Relaxed structures: Ru

Films of Ru were cut with (001), (110), (111) or (311) faces. Each has the bulk's composition, and bare surfaces. The in-plane lattice was held at the bulk's, and all atoms relaxed.

The (001) surface of Ru (Fm-3m), 13.1 Å film, relaxed in LDA (VASP):
7
Lattice="2.6517 0 0 0 2.6517 0 0 0 24.2151" pbc="T T F"
Ru 1.326 1.326 6.569
Ru 0 0 8.328
Ru 1.326 1.326 10.252
Ru 0 0 12.108
Ru 1.326 1.326 13.963
Ru 0 0 15.887
Ru 1.326 1.326 17.646

The (110) surface of Ru (Fm-3m), 13.2 Å film, relaxed in LDA (VASP):
10
Lattice="2.6517 0 0 0 3.7501 0 0 0 24.8954" pbc="T T F"
Ru 1.326 1.875 6.618
Ru 0 0 7.765
Ru 1.326 1.875 9.133
Ru 0 0 10.456
Ru 1.326 1.875 11.792
Ru 0 0 13.103
Ru 1.326 1.875 14.44
Ru 0 0 15.762
Ru 1.326 1.875 17.131
Ru 0 0 18.277

The (111) surface of Ru (Fm-3m), 13.0 Å film, relaxed in LDA (VASP):
6
Lattice="2.6517 0 0 -1.3259 2.2964 0 0 0 23.7918" pbc="T T F"
Ru 0 1.531 6.558
Ru 1.326 0.765 8.633
Ru 0 0 10.804
Ru 0 1.531 12.988
Ru 1.326 0.765 15.159
Ru 0 0 17.234

The (311) surface of Ru (Fm-3m), 13.5 Å film, relaxed in LDA (VASP):
12
Lattice="4.5929 0 0 -0.7655 2.5388 0 0 0 25.3988" pbc="T T F"
Ru 1.55 1.852 6.628
Ru 3.813 1.15 7.605
Ru 1.526 0.46 8.732
Ru 3.083 2.314 9.86
Ru 0.768 1.616 11.016
Ru 3.066 0.924 12.13
Ru 0.761 0.23 13.269
Ru 2.294 2.076 14.382
Ru -0.021 1.378 15.539
Ru 2.301 0.694 16.667
Ru 0.015 0.004 17.794
Ru 1.511 1.841 18.771
